Relaxed structures: AuCoO2

In AuCoO2, a fraction x of the Co atoms was replaced by Ni. Every composition used one cell of 12 atoms with 3 of these sites, and the atoms and the lattice relaxed.

AuCoO2 (R-3m), relaxed in HISS:
{"group": "R-3m", "cell": {"a": 2.886, "c": 17.971}, "sites": [["Au", "3b", 0, 0, 0.5], ["Co", "3a", 0, 0, 0], ["O", "6c", 0, 0, 0.3851]]}

AuCoO2 (R-3m), relaxed in HSE06:
{"group": "R-3m", "cell": {"a": 2.891, "c": 18.097}, "sites": [["Au", "3b", 0, 0, 0.5], ["Co", "3a", 0, 0, 0], ["O", "6c", 0, 0, 0.3851]]}

Au3Co2NiO6 (C2/m), spin-polarized, not the ground state, relaxed in PBEsol:
{"group": "C2/m", "cell": {"a": 5.002, "b": 8.632, "c": 6.281, "beta": 105.3}, "sites": [["Au", "2d", 0, 0.5, 0.5], ["Au", "4h", 0, 0.1689, 0.5], ["Co", "4g", 0, 0.3334, 0], ["Ni", "2a", 0, 0, 0], ["O", "4i", 0.1061, 0.5, 0.8423], ["O", "8j", 0.1182, 0.1689, 0.8436]]}

Au3Co2NiO6 (C2/m), spin-polarized, not the ground state, relaxed in r2SCAN+rVV10:
{"group": "C2/m", "cell": {"a": 5.031, "b": 8.701, "c": 6.247, "beta": 105.52}, "sites": [["Au", "2d", 0, 0.5, 0.5], ["Au", "4h", 0, 0.1713, 0.5], ["Co", "4g", 0, 0.3334, 0], ["Ni", "2a", 0, 0, 0], ["O", "4i", 0.102, 0.5, 0.8398], ["O", "8j", 0.1191, 0.1714, 0.8403]]}

Au3Co2NiO6 (C2/m), spin-polarized, not the ground state, relaxed in HISS:
{"group": "C2/m", "cell": {"a": 5.074, "b": 8.788, "c": 6.158, "beta": 105.99}, "sites": [["Au", "2d", 0, 0.5, 0.5], ["Au", "4h", 0, 0.1732, 0.5], ["Co", "4g", 0, 0.3333, 0], ["Ni", "2a", 0, 0, 0], ["O", "4i", 0.094, 0.5, 0.8371], ["O", "8j", 0.1213, 0.1752, 0.8373]]}

Au3Co2NiO6 (C2/m), spin-polarized, not the ground state, relaxed in HSE06:
{"group": "C2/m", "cell": {"a": 5.087, "b": 8.813, "c": 6.192, "beta": 105.94}, "sites": [["Au", "2d", 0, 0.5, 0.5], ["Au", "4h", 0, 0.1737, 0.5], ["Co", "4g", 0, 0.3333, 0], ["Ni", "2a", 0, 0, 0], ["O", "4i", 0.096, 0.5, 0.8381], ["O", "8j", 0.1208, 0.1745, 0.8383]]}

Au3CoNi2O6 (C2/m), spin-polarized, not the ground state, relaxed in PBEsol:
{"group": "C2/m", "cell": {"a": 5.031, "b": 8.713, "c": 6.265, "beta": 105.48}, "sites": [["Au", "2c", 0, 0, 0.5], ["Au", "4h", 0, 0.3358, 0.5], ["Co", "2b", 0, 0.5, 0], ["Ni", "4g", 0, 0.1667, 0], ["O", "4i", 0.1207, 0, 0.8414], ["O", "8j", 0.1101, 0.3365, 0.8414]]}

Au3CoNi2O6 (C2/m), spin-polarized, not the ground state, relaxed in r2SCAN+rVV10:
{"group": "C2/m", "cell": {"a": 5.07, "b": 8.748, "c": 6.248, "beta": 105.56}, "sites": [["Au", "2c", 0, 0, 0.5], ["Au", "4h", 0, 0.337, 0.5], ["Co", "2b", 0, 0.5, 0], ["Ni", "4g", 0, 0.167, 0], ["O", "4i", 0.1228, 0, 0.8389], ["O", "8j", 0.1067, 0.3375, 0.838]]}

Au3CoNi2O6 (C2/m), spin-polarized, not the ground state, relaxed in HISS (doubtful):
{"group": "C2/m", "cell": {"a": 5.122, "b": 8.888, "c": 6.172, "beta": 106.15}, "sites": [["Au", "2c", 0, 0, 0.5], ["Au", "4h", 0, 0.3434, 0.5], ["Co", "2b", 0, 0.5, 0], ["Ni", "4g", 0, 0.1666, 0], ["O", "4i", 0.1287, 0, 0.8307], ["O", "8j", 0.1003, 0.3427, 0.8308]]}

Au3CoNi2O6 (C2/m), spin-polarized, not the ground state, relaxed in HSE06 (doubtful):
{"group": "C2/m", "cell": {"a": 5.137, "b": 8.905, "c": 6.198, "beta": 106.12}, "sites": [["Au", "2c", 0, 0, 0.5], ["Au", "4h", 0, 0.3424, 0.5], ["Co", "2b", 0, 0.5, 0], ["Ni", "4g", 0, 0.1667, 0], ["O", "4i", 0.1278, 0, 0.833], ["O", "8j", 0.1018, 0.3417, 0.8331]]}

AuNiO2 (started in R-3m), spin-polarized, relaxed in r2SCAN+rVV10:
{"group": "C2/m", "cell": {"a": 5.09, "b": 2.937, "c": 6.255, "beta": 105.73}, "sites": [["Au", "2d", 0, 0.5, 0.5], ["Ni", "2a", 0, 0, 0], ["O", "4i", 0.1123, 0.5, 0.8367]]}
